Orthorhombic Cu2CdZrTe4 from first principles

Cu2CdZrTe4 was built from Cu2CdSnTe4 (I-42m) by rearranging the Cu and Sn atoms into a pattern of space group Aem2, then replacing Sn by Zr.

Structure relaxed by r2SCAN in a DFT program. Relaxed separately: PBEsol, the machine-learned potential PET-MAD-S 1.6 and the hybrid HSE06.

Computing times, on virtual CPUs of a shared AMD EPYC server
Method | k-points | One run
r2SCAN | 4×4×4 | 2.8 min on 2 CPUs
PBEsol | 4×4×4 | 1.8 min on 2 CPUs
r2SCAN+SOC | 4×4×4 | 1.8 min on 12 CPUs
HSE06 | 4×4×4 | 2.1 min on 12 CPUs
PET-MAD-S 1.6 | n/a | under 1 s on 1 CPU
One run is the wall time to compute the 16-atom cell from scratch, at fixed geometry with those k-points, plus any analysis of its bands, orbitals and charges, which differs between methods.

Property | Method and value
Formation energy (eV/atom) | r2SCAN gives −0.385, PBEsol gives −0.219, PET-MAD-S 1.6 gives −0.403, HSE06 gives −0.440
Volume per atom (Å³) | r2SCAN gives 30.34, PBEsol gives 29.25, PET-MAD-S 1.6 gives 30.28, HSE06 gives 30.90
Highest TO phonon at Γ (cm⁻¹) | PBEsol gives 227, PET-MAD-S 1.6 gives 225, HSE06 gives 233

It has no band gap in r2SCAN.

At 0 K, PBEsol finds it unstable against strain, though HSE06 finds no imaginary vibration at the zone centre.

data_Cu2CdZrTe4
_symmetry_space_group_name_H-M 'Aem2'
_symmetry_Int_Tables_number 39
_cell_length_a 8.793
_cell_length_b 8.856
_cell_length_c 12.469
_cell_angle_alpha 90
_cell_angle_beta 90
_cell_angle_gamma 90
loop_
_atom_site_label
_atom_site_fract_x
_atom_site_fract_y
_atom_site_fract_z
Cu1 0 0 0.4893
Zr1 0.5 0 0.0081
Cd1 0.2169 0.25 0.7497
Cu2 0.2354 0.25 0.2501
Te1 0.2349 0.0175 0.1233
Te2 0.0234 0.25 0.3883
Te3 0.4875 0.25 0.3679

Zr has 4 Te at 2.74 to 2.82 Å; Cd has 4 Te at 2.73 to 2.99 Å; Cu has 4 Te at 2.54 to 2.66 Å.